Tetragonal HfFe2In from first principles

This crystal was derived from TiFe2Al (P4/mmm) by replacing Al by In, then replacing Ti by Hf.

Method
The geometry is from PBEsol (VASP, 500 eV cutoff) under symmetry constraints. Single-point runs followed with the hybrid HSE06 (our DFT code).

Computing times, on virtual CPUs of a shared AMD EPYC server
Method | k-points | One run
PBEsol (VASP) | 10×10×13 | not given
r2SCAN+SOC (VASP) | 10×10×13 | not given
r2SCAN (our DFT code) | 10×10×13 | 50 s on 1 CPU
MS0 (VASP) | 10×10×13 | not given
HSE06 (our DFT code) | 8×8×11 | 44 s on 8 CPUs
PBEsol+DMFT (w2dynamics) | 18×14×14 | not given
One run is the wall time to compute the 4-atom cell from scratch, at fixed geometry with those k-points, plus any analysis of its bands, orbitals and charges, which differs between methods. DMFT's k-points and times are for primitive cells, which can have fewer atoms, and one run covers its bands and all the iterations of its loop.

The anisotropy is the energy with the spins across an axis, as a mean over such directions, less that with them along it. Here that axis is the crystal's main axis of symmetry. It is the spin-orbit part alone, with no dipolar or shape energy, for a perfectly ordered crystal at 0 K, from the magnetic force theorem on a finer k-mesh than the one listed (in the first method, 15×15×20). In tests on 17 metals, PBEsol gave the measured sign for 16, but came within a factor of two for only 10. HSE06 tends to make a metal's bands too wide and its moments too large, so a GGA is often nearer to measurement. Bulk HfFe2In was computed with parallel spins. At its relaxed geometry under PBEsol, the lower of two antiparallel starts ends within 15 meV per magnetic atom, so the true order is left open.

Structure
data_HfFe2In
_symmetry_space_group_name_H-M 'P4/mmm'
_symmetry_Int_Tables_number 123
_cell_length_a 4.268
_cell_length_b 4.268
_cell_length_c 3.201
_cell_angle_alpha 90
_cell_angle_beta 90
_cell_angle_gamma 90
loop_
_atom_site_label
_atom_site_fract_x
_atom_site_fract_y
_atom_site_fract_z
In1 0.5 0.5 0
Hf1 0 0 0
Fe1 0 0.5 0.5

Stability
At 0 K, PBEsol finds no imaginary vibration at the zone centre.

Properties
Property | Method and value
Formation energy (eV/atom) | PBEsol gives −0.087
Spin moment per atom (μB) | PBEsol gives 0.25, HSE06 gives 0.89
Volume per atom (Å³) | PBEsol gives 14.58
Magnetocrystalline anisotropy (positive for an easy axis), in meV/atom | PBEsol gives 0.026

It has no band gap in PBEsol, and the states at the Fermi level are mainly Fe d. It has none in HSE06 either. In GPAW, PBEsol gives a magnetocrystalline anisotropy (positive for an easy axis) of 0.050 meV/atom. Dynamical mean-field theory (PBEsol+DMFT in w2dynamics; U = 6.6 eV and J = 0.82 eV on Fe d) describes the paramagnet at 600 K. Such results depend on U and J. The paramagnet is a Fermi liquid. It has a mass enhancement of 2.0 and no large unscreened d moment.